Relaxed structures: Pb3SeTe2

The amount of Cl in Pb3SeTe2 was varied, by putting it in place of one Te atom in cells of 30 and 12 atoms. In each cell the atoms and the lattice relaxed.

Cl substituting for Te in Pb3SeTe2 (Immm), 10% Cl, relaxed in r2SCAN (VASP):
30
Lattice="6.7909 3.2391 -6.816 6.7909 3.2391 6.816 9.02 -6.4052 0" pbc="T T T"
Pb 8.999 0.017 -4.689
Pb 13.587 0.042 -4.702
Te 13.539 -3.155 -4.494
Te 9.069 3.154 -4.482
Te 6.803 0.012 -2.354
Te 11.352 0.04 -2.27
Te 15.821 0.051 -2.344
Pb 11.348 -3.186 -2.085
Pb 15.798 -3.165 -2.125
Pb 11.311 3.254 -2.118
Pb 9.019 -6.38 -0.001
Se 4.568 -3.181 -0.046
Se 9.03 -3.188 0.01
Se 13.492 -3.195 -0.046
Pb 4.52 0.015 0.001
Pb 9.042 0.004 -0.001
Pb 18.102 0.032 -0.035
Pb 13.541 0.071 -0.035
Se 13.606 3.231 0.021
Se 9.017 3.276 0.021
Pb 11.265 -3.178 2.114
Pb 6.833 3.251 2.127
Pb 11.311 3.254 2.115
Te 11.313 0.018 2.322
Te 6.763 0.115 2.334
Cl 15.821 0.051 2.334
Te 13.5 -3.176 4.546
Te 9.028 3.256 4.462
Pb 9.054 0.028 4.691
Pb 13.503 0.049 4.731

Cl substituting for Te in Pb3SeTe2 (Immm), 10% Cl, relaxed in PBEsol (Quantum ESPRESSO):
30
Lattice="6.6914 3.1981 -6.7136 6.6914 3.1981 6.7136 8.8783 -6.3044 0" pbc="T T T"
Pb 8.893 0.008 -4.62
Pb 13.381 0.068 -4.634
Te 13.333 -3.097 -4.418
Te 8.937 3.119 -4.407
Te 6.699 0.02 -2.321
Te 11.177 0.048 -2.254
Te 15.583 0.064 -2.312
Pb 11.154 -3.13 -2.062
Pb 15.566 -3.104 -2.102
Pb 11.144 3.217 -2.065
Pb 8.881 -6.297 0.008
Se 4.488 -3.14 -0.034
Se 8.891 -3.134 -0.001
Se 13.295 -3.128 -0.034
Pb 4.452 0.018 -0.016
Pb 8.902 0.029 0.008
Pb 13.342 0.064 -0.025
Pb 17.824 0.065 -0.025
Se 8.887 3.229 0.017
Se 13.4 3.204 0.017
Pb 11.093 -3.137 2.08
Pb 15.581 -3.078 2.094
Pb 11.144 3.217 2.083
Te 11.141 0.027 2.295
Te 6.659 0.116 2.307
Cl 15.583 0.064 2.311
Te 8.897 3.214 4.392
Te 13.297 -3.118 4.459
Pb 8.908 0.035 4.611
Pb 13.32 0.061 4.651

Cl substituting for Te in Pb3SeTe2 (Immm), 10% Cl, relaxed in HSE06 (VASP):
30
Lattice="6.8447 3.2476 -6.747 6.8447 3.2476 6.747 9.0503 -6.3357 0" pbc="T T T"
Pb 13.67 0.085 -4.652
Pb 9.044 0.072 -4.647
Te 13.619 -3.089 -4.446
Te 9.133 3.182 -4.44
Te 6.841 0.041 -2.323
Te 11.418 0.084 -2.254
Te 15.918 0.112 -2.305
Pb 11.412 -3.129 -2.053
Pb 15.881 -3.088 -2.1
Pb 11.393 3.279 -2.099
Pb 9.047 -6.314 -0.004
Se 4.579 -3.148 -0.039
Se 9.073 -3.136 0.008
Se 13.567 -3.124 -0.039
Pb 4.548 0.032 0
Pb 9.099 0.042 -0.004
Pb 13.613 0.126 -0.038
Pb 18.223 0.097 -0.038
Se 9.093 3.283 0.021
Se 13.692 3.276 0.021
Pb 11.321 -3.109 2.094
Pb 6.897 3.239 2.1
Pb 11.393 3.279 2.093
Te 6.808 0.129 2.307
Te 11.372 0.065 2.301
Cl 15.918 0.112 2.278
Te 9.099 3.271 4.424
Te 13.573 -3.108 4.493
Pb 9.109 0.064 4.647
Pb 13.579 0.105 4.694

Cl substituting for Te in Pb3SeTe2 (Immm), 25% Cl, relaxed in r2SCAN (VASP):
12
Lattice="-2.1783 -3.1311 6.7351 2.1783 3.1311 6.7351 -4.7211 6.5171 0" pbc="T T T"
Pb -2.353 3.263 2.076
Te -0.091 3.195 4.388
Te -4.63 3.322 4.539
Pb 0.006 0.009 4.666
Se -2.452 6.453 6.649
Pb -2.351 3.26 6.718
Se -2.269 0.064 6.78
Pb -0.008 -0.004 8.811
Cl -0.091 3.195 9.049
Te -4.63 3.322 9.026
Pb -2.366 3.25 11.401
Pb -0.009 -0.001 13.454

Cl substituting for Te in Pb3SeTe2 (Immm), 25% Cl, relaxed in PBEsol (Quantum ESPRESSO):
12
Lattice="-2.148 -3.0817 6.6157 2.148 3.0817 6.6157 -4.6678 6.4228 0" pbc="T T T"
Pb -2.345 3.206 2.043
Te -0.093 3.147 4.31
Te -4.575 3.276 4.445
Pb -0.008 0.009 4.572
Se -2.427 6.358 6.538
Pb 2.129 3.084 6.611
Pb -2.315 3.209 6.611
Se -2.241 0.065 6.651
Pb -4.657 6.428 8.659
Cl -0.093 3.147 8.888
Te -4.575 3.276 8.875
Pb -2.325 3.202 11.188

Cl substituting for Te in Pb3SeTe2 (Immm), 25% Cl, relaxed in HSE06 (VASP):
12
Lattice="-2.1914 -3.1327 6.7111 2.1914 3.1327 6.7111 -4.7021 6.4874 0" pbc="T T T"
Pb -2.328 3.251 2.073
Te -0.08 3.188 4.38
Te -4.622 3.299 4.511
Pb -4.686 6.497 4.66
Se -2.431 6.432 6.634
Pb -2.354 3.247 6.691
Se -2.271 0.056 6.756
Pb -0.023 -0.007 8.785
Cl -0.08 3.188 8.981
Te -4.622 3.299 8.998
Pb -2.367 3.234 11.371
Pb -4.699 6.484 13.402
